Relaxed structures: AgAlSe2

Biaxial strain was applied to AgAlSe2 in the (001) plane. Positive strain is tensile. The atoms and the rest of the lattice relaxed, so that the only stress is the imposed one.

AgAlSe2 (I-42d), relaxed in HSE06 (VASP):
{"group": "I-42d", "cell": {"a": 6.007, "c": 10.97}, "sites": [["Ag", "4a", 0, 0, 0], ["Al", "4b", 0, 0, 0.5], ["Se", "8d", 0.2112, 0.75, 0.625]]}

AgAlSe2 (I-42d), relaxed in AM05 (VASP):
{"group": "I-42d", "cell": {"a": 5.924, "c": 11.075}, "sites": [["Ag", "4a", 0, 0, 0], ["Al", "4b", 0, 0, 0.5], ["Se", "8d", 0.2194, 0.75, 0.625]]}

AgAlSe2 (I-42d), -1% biaxial strain in the (001) plane, relaxed in HSE06 (VASP):
{"group": "I-42d", "cell": {"a": 5.947, "c": 11.124}, "sites": [["Ag", "4a", 0, 0, 0], ["Al", "4b", 0, 0, 0.5], ["Se", "8d", 0.2119, 0.75, 0.625]]}

AgAlSe2 (I-42d), -1% biaxial strain in the (001) plane, relaxed in PBEsol (Quantum ESPRESSO):
{"group": "I-42d", "cell": {"a": 5.848, "c": 11.195}, "sites": [["Ag", "4a", 0, 0, 0], ["Al", "4b", 0, 0, 0.5], ["Se", "8d", 0.2206, 0.75, 0.625]]}

AgAlSe2 (I-42d), -1% biaxial strain in the (001) plane, relaxed in r2SCAN (VASP):
{"group": "I-42d", "cell": {"a": 5.937, "c": 11.089}, "sites": [["Ag", "4a", 0, 0, 0], ["Al", "4b", 0, 0, 0.5], ["Se", "8d", 0.2131, 0.75, 0.625]]}

AgAlSe2 (I-42d), -1% biaxial strain in the (001) plane, relaxed in AM05 (VASP):
{"group": "I-42d", "cell": {"a": 5.864, "c": 11.23}, "sites": [["Ag", "4a", 0, 0, 0], ["Al", "4b", 0, 0, 0.5], ["Se", "8d", 0.2199, 0.75, 0.625]]}

AgAlSe2 (I-42d), -0.5% biaxial strain in the (001) plane, relaxed in HSE06 (VASP):
{"group": "I-42d", "cell": {"a": 5.977, "c": 11.047}, "sites": [["Ag", "4a", 0, 0, 0], ["Al", "4b", 0, 0, 0.5], ["Se", "8d", 0.2115, 0.75, 0.625]]}

AgAlSe2 (I-42d), -0.5% biaxial strain in the (001) plane, relaxed in PBEsol (Quantum ESPRESSO):
{"group": "I-42d", "cell": {"a": 5.878, "c": 11.114}, "sites": [["Ag", "4a", 0, 0, 0], ["Al", "4b", 0, 0, 0.5], ["Se", "8d", 0.2204, 0.75, 0.625]]}

AgAlSe2 (I-42d), -0.5% biaxial strain in the (001) plane, relaxed in r2SCAN (VASP):
{"group": "I-42d", "cell": {"a": 5.967, "c": 11.009}, "sites": [["Ag", "4a", 0, 0, 0], ["Al", "4b", 0, 0, 0.5], ["Se", "8d", 0.2128, 0.75, 0.625]]}

AgAlSe2 (I-42d), -0.5% biaxial strain in the (001) plane, relaxed in AM05 (VASP):
{"group": "I-42d", "cell": {"a": 5.894, "c": 11.152}, "sites": [["Ag", "4a", 0, 0, 0], ["Al", "4b", 0, 0, 0.5], ["Se", "8d", 0.2197, 0.75, 0.625]]}

AgAlSe2 (I-42d), +0.5% biaxial strain in the (001) plane, relaxed in HSE06 (VASP):
{"group": "I-42d", "cell": {"a": 6.037, "c": 10.891}, "sites": [["Ag", "4a", 0, 0, 0], ["Al", "4b", 0, 0, 0.5], ["Se", "8d", 0.2108, 0.75, 0.625]]}

AgAlSe2 (I-42d), +0.5% biaxial strain in the (001) plane, relaxed in PBEsol (Quantum ESPRESSO):
{"group": "I-42d", "cell": {"a": 5.937, "c": 10.951}, "sites": [["Ag", "4a", 0, 0, 0], ["Al", "4b", 0, 0, 0.5], ["Se", "8d", 0.2199, 0.75, 0.625]]}

AgAlSe2 (I-42d), +0.5% biaxial strain in the (001) plane, relaxed in r2SCAN (VASP):
{"group": "I-42d", "cell": {"a": 6.027, "c": 10.847}, "sites": [["Ag", "4a", 0, 0, 0], ["Al", "4b", 0, 0, 0.5], ["Se", "8d", 0.2121, 0.75, 0.625]]}

AgAlSe2 (I-42d), +0.5% biaxial strain in the (001) plane, relaxed in AM05 (VASP):
{"group": "I-42d", "cell": {"a": 5.953, "c": 10.996}, "sites": [["Ag", "4a", 0, 0, 0], ["Al", "4b", 0, 0, 0.5], ["Se", "8d", 0.2191, 0.75, 0.625]]}

AgAlSe2 (I-42d), +1% biaxial strain in the (001) plane, relaxed in HSE06 (VASP):
{"group": "I-42d", "cell": {"a": 6.067, "c": 10.813}, "sites": [["Ag", "4a", 0, 0, 0], ["Al", "4b", 0, 0, 0.5], ["Se", "8d", 0.2104, 0.75, 0.625]]}

AgAlSe2 (I-42d), +1% biaxial strain in the (001) plane, relaxed in PBEsol (Quantum ESPRESSO):
{"group": "I-42d", "cell": {"a": 5.966, "c": 10.868}, "sites": [["Ag", "4a", 0, 0, 0], ["Al", "4b", 0, 0, 0.5], ["Se", "8d", 0.2196, 0.75, 0.625]]}

AgAlSe2 (I-42d), +1% biaxial strain in the (001) plane, relaxed in r2SCAN (VASP):
{"group": "I-42d", "cell": {"a": 6.057, "c": 10.765}, "sites": [["Ag", "4a", 0, 0, 0], ["Al", "4b", 0, 0, 0.5], ["Se", "8d", 0.2118, 0.75, 0.625]]}

AgAlSe2 (I-42d), +1% biaxial strain in the (001) plane, relaxed in AM05 (VASP):
{"group": "I-42d", "cell": {"a": 5.983, "c": 10.916}, "sites": [["Ag", "4a", 0, 0, 0], ["Al", "4b", 0, 0, 0.5], ["Se", "8d", 0.2188, 0.75, 0.625]]}

AgAlSe2 (I-42d), +1% biaxial strain in the (001) plane, other dimensions held, relaxed in HSE06 (VASP):
{"group": "I-42d", "cell": {"a": 6.067, "c": 10.969}, "sites": [["Ag", "4a", 0, 0, 0], ["Al", "4b", 0, 0, 0.5], ["Se", "8d", 0.2098, 0.75, 0.625]]}

AgAlSe2 (I-42d), +1% biaxial strain in the (001) plane, other dimensions held, relaxed in PBEsol (Quantum ESPRESSO):
{"group": "I-42d", "cell": {"a": 5.966, "c": 11.033}, "sites": [["Ag", "4a", 0, 0, 0], ["Al", "4b", 0, 0, 0.5], ["Se", "8d", 0.2193, 0.75, 0.625]]}

AgAlSe2 (I-42d), +1% biaxial strain in the (001) plane, other dimensions held, relaxed in r2SCAN (VASP):
{"group": "I-42d", "cell": {"a": 6.057, "c": 10.929}, "sites": [["Ag", "4a", 0, 0, 0], ["Al", "4b", 0, 0, 0.5], ["Se", "8d", 0.2112, 0.75, 0.625]]}

AgAlSe2 (I-42d), +1% biaxial strain in the (001) plane, other dimensions held, relaxed in AM05 (VASP):
{"group": "I-42d", "cell": {"a": 5.983, "c": 11.075}, "sites": [["Ag", "4a", 0, 0, 0], ["Al", "4b", 0, 0, 0.5], ["Se", "8d", 0.2184, 0.75, 0.625]]}
